Hexagonal Ta4GaAlC2 from first principles

The starting structure is a calculated one, made by putting other elements into a structure from the Materials Project or the Crystallography Open Database and relaxing it with the learned potential PET-OMat.

How was it computed?
The geometry is from r2SCAN (500 eV cutoff) under symmetry constraints. Values from PBEsol follow a separate relaxation.

Computing times, on virtual CPUs of a shared AMD EPYC server
Method | k-points | One run
r2SCAN | 13×13×3 | 53 s on 1 CPU
PBEsol | 13×13×3 | 33 s on 1 CPU
r2SCAN+D3(BJ)-ATM+SOC | 13×13×3 | 1.8 min on 1 CPU
HSE06 | 11×11×3 | 55 s on 6 CPUs
One run is the wall time to compute the 8-atom cell from scratch, at fixed geometry with those k-points, plus any analysis of its bands, orbitals and charges, which differs between methods.

The formation energy's elemental references include diamond-cubic C. The resistivity is only the part that phonons cause in a perfect, ordered crystal, by the Boltzmann equation with harmonic phonons and no thermal expansion. In tests, half of 74 compounds measured 1.1 to 2 times r2SCAN's value, or 1.2 to 2.1 times PBEsol's, in part from their defects. A quarter measured more, carbides often several times as much, and a few about a third less than was computed. Spin-orbit coupling is left out, and can matter with Ta: in tests with Ta, W, Re, Ir and Pt, leaving it out put the resistivity 4 to 36% low. The mean over directions is the inverse of the mean conductivity, and is near a polycrystal's value.

Where are the atoms?
The crystal is hexagonal (P-6m2). Its primitive cell in JSON:
{"lattice_angstrom": [[3.0876, 0.0, 0.0], [-1.5438, 2.674, 0.0], [0.0, 0.0, 13.7685]], "species": ["C", "C", "Al", "Ga", "Ta", "Ta", "Ta", "Ta"], "fractional": [[0.6667, 0.3333, 0.2478], [0.6667, 0.3333, 0.7522], [0.3333, 0.6667, 0.5], [0.0, 0.0, 0.0], [0.0, 0.0, 0.3385], [0.0, 0.0, 0.6615], [0.3333, 0.6667, 0.1572], [0.3333, 0.6667, 0.8428]]}

What does the calculation predict?
Formation energy (eV/atom): r2SCAN gives −0.612, PBEsol gives −0.587
Volume per atom (Å³): r2SCAN gives 14.21, PBEsol gives 14.04
Resistivity from phonons at 300 K (mean over directions), in μΩ cm: r2SCAN gives 16.0, PBEsol gives 16.0
Bulk modulus (GPa): PBEsol gives 207

It has no band gap in r2SCAN, and the states at the Fermi level are mainly Ta d. It has none in HSE06 either.

What is known of its stability?
At 0 K, r2SCAN finds no imaginary vibration in a supercell of 400 atoms.